Crystal record: Fe2HgF6 (P42/mnm)

The starting structure is that of LiMnVF6 (P42nm), with Mn replaced by Fe, Li replaced by Hg, and V replaced by Fe.

Method
VASP relaxed the atoms and the lattice in PBE+U, with PBE PAW potentials (F, Fe_pv, Hg), a 520 eV cutoff, Gaussian smearing of 0.05 eV, U = 5.3 eV on Fe d and 5×5×2 k-points along the computed cell's own vectors. r2SCAN was run once at that geometry, with no U, from the same starting spins. The spins are collinear and spin–orbit coupling is left out, so no moment has an orbital part. An atom's moment is the part within a sphere round it, so the atoms' moments needn't add up to the cell's. In a test, such moments on V to Ni lay typically 0.2 to 0.4 μB from measured ordered moments. In a test, a search of spin orders like the one below ended with antiparallel spins for three in four known antiferromagnets, and with parallel ones for seven in eight ferromagnets.

Computing times, on virtual CPUs of a shared server
Method | k-points | Work | Runs | Total CPU time
PBE+U (VASP) | 5×5×2 | 1 cell of 18 atoms, relaxed | 6 | 1.9 h
r2SCAN (VASP) | 5×5×2 | 1 cell of 18 atoms, fixed geometry | 1 | 43 min
A total includes any relaxation, mostly from another method's geometry, and further runs for band edges, spin states, other properties or references, whose cells and meshes can differ.

The PBE+U formation energy is against the pure elements, each relaxed by the same method but with no U on Fe. It includes the fitted corrections of Wang et al. (2021) that the Materials Project uses: −0.462 eV for each F and −2.256 eV for each Fe. In a test on known compounds, such values lay typically 0.05 eV per atom from measured enthalpies, and over 0.18 in one case of ten. It doesn't show whether the crystal is stable against other compounds.

Structure
The crystal is tetragonal (P42/mnm). Its 18-atom cell in JSON:
{"lattice_angstrom": [[4.9718, 0.0, 0.0], [0.0, 4.9718, 0.0], [0.0, 0.0, 10.3796]], "species": ["F", "F", "F", "F", "F", "F", "F", "F", "F", "F", "F", "F", "Fe", "Fe", "Fe", "Fe", "Hg", "Hg"], "fractional": [[0.2098, 0.7902, 0.5137], [0.7902, 0.2098, 0.5137], [0.7098, 0.7098, 0.0137], [0.2902, 0.2902, 0.0137], [0.1798, 0.8202, 0.8329], [0.8202, 0.1798, 0.8329], [0.6798, 0.6798, 0.3329], [0.3202, 0.3202, 0.3329], [0.7902, 0.2098, 0.1521], [0.2098, 0.7902, 0.1521], [0.2902, 0.2902, 0.6521], [0.7098, 0.7098, 0.6521], [0.5, 0.5, 0.1651], [0.0, 0.0, 0.6651], [0.5, 0.5, 0.5007], [0.0, 0.0, 0.0007], [0.5, 0.5, 0.8329], [0.0, 0.0, 0.3329]]}

Spin moments in μB, in the same order of atoms:
PBE+U: −0.01 −0.01 −0.01 −0.01 0.00 0.00 0.00 0.00 0.01 0.01 0.01 0.01 3.78 3.78 −3.78 −3.78 0.00 0.00
r2SCAN: −0.01 −0.01 −0.01 −0.01 0.00 0.00 0.00 0.00 0.01 0.01 0.01 0.01 3.75 3.75 −3.75 −3.75 0.00 0.00

Results
Property | Method and value
Net spin moment of the 18-atom cell | PBE+U gives 0.00 μB, r2SCAN gives 0.00 μB
Formation energy | PBE+U gives −2.288 eV/atom
Volume | PBE+U gives 14.25 Å³ per atom

In PBE+U the state given has antiparallel spins that cancel, and a gap at the computed k-points. Its spins started with sizes of 5 μB on Fe. The crystal was first relaxed from a start with parallel spins, and two other patterns of signs were then tried at that geometry. The lower lay 12 meV per atom of Fe below the first state, so it was relaxed in its turn and is the one given. The first had parallel spins, with a net moment of 16.00 μB for this cell. An order that wasn't tried may lie lower. The relaxation kept the symmetry of the atoms and their starting spins. Any distortions of under 0.02 Å were then averaged out. The crystal started in the space group P42nm and ended in P42/mnm. That change may belong to this one state at 0 K, and need not be seen in a sample.